Relaxed structures: KLaGeS4

One point defect at a time was put into KLaGeS4: Ge-on-S antisite (site 3 of 4); Ge-on-S antisite (site 4 of 4); Ge vacancy. The perfect cell has 28 atoms. Its lattice was held, and the atoms relaxed.

KLaGeS4 (P21), relaxed in HSE06:
{"group": "P2_1", "cell": {"a": 6.739, "b": 6.809, "c": 8.807, "beta": 106.84}, "sites": [["Ge", "2a", 0.2761, 0.9886, 0.1801], ["K", "2a", 0.2307, 0.5023, 0.4337], ["La", "2a", 0.2695, 0.5213, 0.9464], ["S", "2a", 0.0788, 0.9861, 0.3378], ["S", "2a", 0.085, 0.9363, 0.9321], ["S", "2a", 0.4714, 0.2554, 0.2091], ["S", "2a", 0.4866, 0.2535, 0.7731]]}

A neutral Ge-on-S antisite (site 3 of 4) in KLaGeS4 (P21), 28-atom cell, relaxed in r2SCAN:
28
Lattice="4.1117 0 8.3459 -6.7203 6.7813 -0.0223 -6.7203 -6.7813 -0.0223" pbc="T T T"
La -8.756 3.462 0.306
La -8.611 -3.19 0.584
S -7.394 -0.44 0.566
S -0.924 -0.24 0.564
Ge -5.361 3.362 1.518
Ge -5.281 -3.457 1.584
S -4.006 -1.663 1.775
S -10.825 -1.638 1.881
S -10.537 1.693 1.927
S -3.905 1.748 1.947
S -7.161 3.341 2.738
S -7.011 -3.536 2.921
K -6.328 0.097 3.499
K 0.374 0.034 3.606
K -2.803 -3.352 4.685
K -3.049 3.289 4.744
S -2.093 -0.049 5.503
S -8.952 0.065 5.465
Ge -5.716 -2.053 6.078
S 1.283 -1.517 6.346
S -5.285 -4.736 6.547
S -5.307 1.272 6.464
Ge -3.901 -0.518 6.716
Ge 2.729 0.12 6.77
S -1.778 -3.779 7.813
S -1.897 3.08 7.754
La -0.655 0.206 7.915
La -7.457 0.082 8.002

A neutral Ge-on-S antisite (site 3 of 4) in KLaGeS4 (P21), 28-atom cell, relaxed in PBEsol:
28
Lattice="4.0351 0 8.2876 -6.6275 6.6727 -0.0062 -6.6275 -6.6727 -0.0062" pbc="T T T"
La -8.645 3.411 0.294
La -8.471 -3.142 0.634
S -7.288 -0.439 0.614
S -0.92 -0.25 0.556
Ge -5.278 3.321 1.506
Ge -5.192 -3.404 1.595
S -3.92 -1.602 1.772
S -10.641 -1.574 1.901
S -10.344 1.638 1.929
S -3.821 1.703 1.946
S -7.086 3.305 2.721
S -6.899 -3.493 2.966
K -6.198 0.096 3.512
K 0.318 -0.004 3.556
K -2.768 -3.289 4.66
K -3.044 3.241 4.719
S -8.806 0.066 5.434
S -2.095 -0.053 5.476
Ge -5.709 -2.119 6.059
S 1.206 -1.49 6.285
S -5.264 1.297 6.458
S -5.275 -4.578 6.577
Ge -3.904 -0.537 6.702
Ge 2.677 0.135 6.698
S -1.89 3.029 7.68
S -1.777 -3.737 7.763
La -0.678 0.211 7.872
La -7.368 0.074 7.968

A neutral Ge-on-S antisite (site 4 of 4) in KLaGeS4 (P21), 28-atom cell, relaxed in r2SCAN:
28
Lattice="4.1117 0 8.3459 -6.7203 6.7813 -0.0223 -6.7203 -6.7813 -0.0223" pbc="T T T"
La -8.721 -3.345 0.349
La -8.547 3.557 0.307
S -7.567 -0.4 0.52
S -0.674 -0.352 0.548
Ge -5.341 3.071 1.535
Ge -5.465 -2.99 1.553
S -4.088 4.902 1.826
S -3.864 -4.599 1.923
S -3.914 1.304 1.88
Ge -3.713 -1.413 2.209
S -7.255 -3.524 2.769
S -7.089 3.138 2.809
K -6.522 -0.079 3.629
K 0.442 0.128 3.593
K -3.01 3.335 4.671
K -2.967 -3.462 4.823
S -2.321 -0.125 5.399
S -8.886 0.034 5.523
S 1.382 -1.723 6.302
S -5.577 -1.674 6.413
S -5.245 1.746 6.478
S 1.403 1.659 6.503
Ge -4.052 -0.11 6.738
Ge 2.762 -0.057 6.792
S -1.86 -3.577 7.744
La -0.704 -0.107 7.743
S -1.738 2.839 7.737
La -7.313 0.287 7.969

A neutral Ge-on-S antisite (site 4 of 4) in KLaGeS4 (P21), 28-atom cell, relaxed in PBEsol:
28
Lattice="4.0351 0 8.2876 -6.6275 6.6727 -0.0062 -6.6275 -6.6727 -0.0062" pbc="T T T"
La -8.438 3.501 0.337
La -8.581 -3.309 0.359
S -7.473 -0.433 0.553
S -0.658 -0.348 0.577
Ge -5.361 -2.88 1.546
Ge -5.273 3.005 1.54
S -3.804 1.226 1.82
S -4.005 4.829 1.821
S -3.802 -4.539 1.913
Ge -3.6 -1.294 2.228
S -7.152 -3.44 2.773
S -7.016 3.073 2.825
K -6.448 -0.095 3.629
K 0.458 0.158 3.577
K -2.963 3.305 4.662
K -2.981 -3.406 4.795
S -2.316 -0.123 5.34
S -8.762 0.05 5.527
S 1.321 -1.729 6.265
S -5.567 -1.676 6.398
S 1.313 1.648 6.458
S -5.214 1.753 6.456
Ge -4.03 -0.113 6.708
Ge 2.695 -0.052 6.76
S -1.826 -3.494 7.671
La -0.738 -0.153 7.689
S -1.757 2.737 7.686
La -7.218 0.286 7.961

A neutral Ge-on-S antisite (site 4 of 4) in KLaGeS4 (P21), 28-atom cell, relaxed in HSE06:
28
Lattice="4.1415 0 8.4523 -6.7392 6.8093 -0.0372 -6.7392 -6.8093 -0.0372" pbc="T T T"
La -8.52 3.563 0.214
La -8.852 -3.337 0.331
S -7.509 -0.459 0.529
S -0.691 -0.418 0.512
Ge -5.623 -3.07 1.481
Ge -5.343 3.225 1.506
S -10.874 -1.718 1.737
S -3.813 -4.482 1.912
S -3.927 1.537 1.907
Ge -3.731 -1.804 2.211
S -7.348 -3.652 2.721
S -7.112 3.258 2.755
K 0.325 0.038 3.631
K -6.406 0.012 3.68
K -3.01 3.434 4.705
K -2.928 -3.53 4.912
S -2.243 -0.184 5.576
S -8.888 0.002 5.577
S 1.37 -1.702 6.401
S -5.568 -1.64 6.516
S -5.186 1.724 6.572
S 1.437 1.66 6.614
Ge -3.997 -0.132 6.873
Ge 2.791 -0.063 6.877
S -1.958 -3.774 7.844
S -1.665 2.883 7.812
La -0.624 -0.041 7.933
La -7.348 0.319 8.024

A neutral Ge vacancy in KLaGeS4 (P21), 28-atom cell, relaxed in r2SCAN:
27
Lattice="4.1117 0 8.3459 -6.7203 6.7813 -0.0223 -6.7203 -6.7813 -0.0223" pbc="T T T"
La -8.562 3.541 0.243
S -0.774 -0.485 0.516
S -7.375 -0.325 0.562
La -8.481 -3.261 0.789
S -4.478 -3.957 1.372
Ge -5.334 3.319 1.538
S -3.976 -1.989 1.746
S -10.858 -1.61 1.85
S -3.947 1.635 1.951
S -7.153 3.208 2.736
S -7.348 -3.346 3.1
K -6.29 -0.392 3.568
K 0.331 0.498 3.567
K -3.199 3.32 4.682
K -2.774 -3.339 4.906
S -9.047 -0.117 5.337
S -2.206 -0.074 5.491
S 1.192 -1.675 6.321
S -5.266 -1.839 6.416
S -5.135 -5 6.626
S -5.352 1.579 6.573
Ge -3.954 -0.116 6.807
Ge 2.692 -0.097 6.762
La -7.416 -0.329 7.646
S -1.661 3.179 7.684
La -0.579 0.193 7.854
S -1.623 -4.154 8.09

A neutral Ge vacancy in KLaGeS4 (P21), 28-atom cell, relaxed in PBEsol:
27
Lattice="4.0351 0 8.2876 -6.6275 6.6727 -0.0062 -6.6275 -6.6727 -0.0062" pbc="T T T"
La -8.444 3.441 0.249
S -0.758 -0.525 0.548
S -7.29 -0.288 0.593
La -8.388 -3.187 0.784
S -4.438 -3.91 1.359
Ge -5.259 3.27 1.549
S -3.91 -1.944 1.708
S -10.691 -1.548 1.883
S -3.85 1.594 1.957
S -7.081 3.139 2.741
S -7.219 -3.254 3.072
K 0.328 0.525 3.546
K -6.185 -0.36 3.566
K -3.128 3.284 4.654
K -2.704 -3.283 4.927
S -8.936 -0.134 5.323
S -2.171 -0.061 5.461
S 1.118 -1.682 6.288
S -5.227 -1.842 6.389
S -5.358 1.578 6.509
S -5.088 -4.889 6.626
Ge 2.631 -0.113 6.738
Ge -3.93 -0.096 6.769
La -7.34 -0.342 7.625
S -1.634 3.126 7.626
La -0.582 0.183 7.823
S -1.676 -4.128 8.033

A neutral Ge vacancy in KLaGeS4 (P21), 28-atom cell, relaxed in HSE06:
27
Lattice="4.1415 0 8.4523 -6.7392 6.8093 -0.0372 -6.7392 -6.8093 -0.0372" pbc="T T T"
La -8.6 3.605 0.224
S -0.747 -0.494 0.497
S -7.354 -0.418 0.538
La -8.513 -3.28 0.771
S -4.48 -3.92 1.375
Ge -5.369 3.336 1.503
S -4.003 -1.945 1.697
S -10.899 -1.63 1.786
S -3.982 1.661 1.926
S -7.192 3.244 2.695
S -7.401 -3.404 3.086
K -6.327 -0.503 3.577
K 0.307 0.509 3.59
K -3.213 3.309 4.71
K -2.687 -3.34 5.026
S -9.046 -0.089 5.413
S -2.201 -0.062 5.59
S 1.223 -1.645 6.419
S -5.264 -1.834 6.495
S -5.11 -5.009 6.737
S -5.331 1.576 6.737
Ge -3.939 -0.13 6.918
Ge 2.731 -0.08 6.865
La -7.413 -0.324 7.709
S -1.684 3.163 7.77
La -0.564 0.216 7.937
S -1.599 -4.192 8.223
